Computed properties of BaSrSbF (P4/nmm)

This crystal was built from BaCaAsF (P4/nmm) by replacing As by Bi, then replacing Ca by Sr, then replacing Bi by Sb.

The geometry is from r2SCAN (our DFT code, 500 eV cutoff) under symmetry constraints. Single-point runs followed with the hybrid HSE06 (our DFT code). Values from PBEsol (our DFT code) and the machine-learned potential PET-MAD-S 1.6 follow a separate relaxation.

Computing times, on virtual CPUs of a shared AMD EPYC server
Method | k-points | One run
r2SCAN (our DFT code) | 5×5×3 | 41 s on 1 CPU
PBEsol (our DFT code) | 5×5×3 | 18 s on 1 CPU
r2SCAN+D4 (our DFT code) | 5×5×3 | 15 s on 1 CPU
r2SCANh (VASP) | 3×3×2 | not given
HSE06 (our DFT code) | 3×3×2 | 46 s on 1 CPU
PET-MAD-S 1.6 | n/a | under 1 s on 1 CPU
One run is the wall time to compute the 8-atom cell from scratch, at fixed geometry with those k-points, plus any analysis of its bands, orbitals and charges, which differs between methods.

Spin-orbit coupling is left out of the properties listed below, though the crystal holds Sb.

The crystal is tetragonal, P4/nmm (No. 129, origin choice 1), with a = 5.135 Å, c = 9.749 Å. Its sites are F 2b (0, 0, 1/2); Sr 2a (0, 0, 0); Sb 2c (0, 1/2, 0.208); Ba 2c (1/2, 0, 0.402). Ba has 4 F at 2.74 and 1 Sb at 3.80 Å.

Band gap (eV): r2SCAN gives 1.24, HSE06 gives 1.46, PBEsol gives 0.88
Formation energy (eV/atom): r2SCAN gives −2.234, PBEsol gives −1.989, PET-MAD-S 1.6 gives −2.274
Volume per atom (Å³): r2SCAN gives 32.14, PBEsol gives 30.71, PET-MAD-S 1.6 gives 32.00
Bulk modulus (GPa): PBEsol gives 30, PET-MAD-S 1.6 gives 33
Harmonic-mean electron mass (m_e): r2SCAN gives 1.049
Harmonic-mean hole mass (m_e): r2SCAN gives 0.82, PBEsol gives 0.69
Mean electronic permittivity: r2SCAN gives 5.90
Shear modulus (GPa): PBEsol gives 12, PET-MAD-S 1.6 gives 13
Debye temperature from elasticity (K): PBEsol gives 169, PET-MAD-S 1.6 gives 171

In r2SCAN the valence edge is mainly Sb p.

At 0 K, r2SCAN finds no imaginary vibration at the zone centre.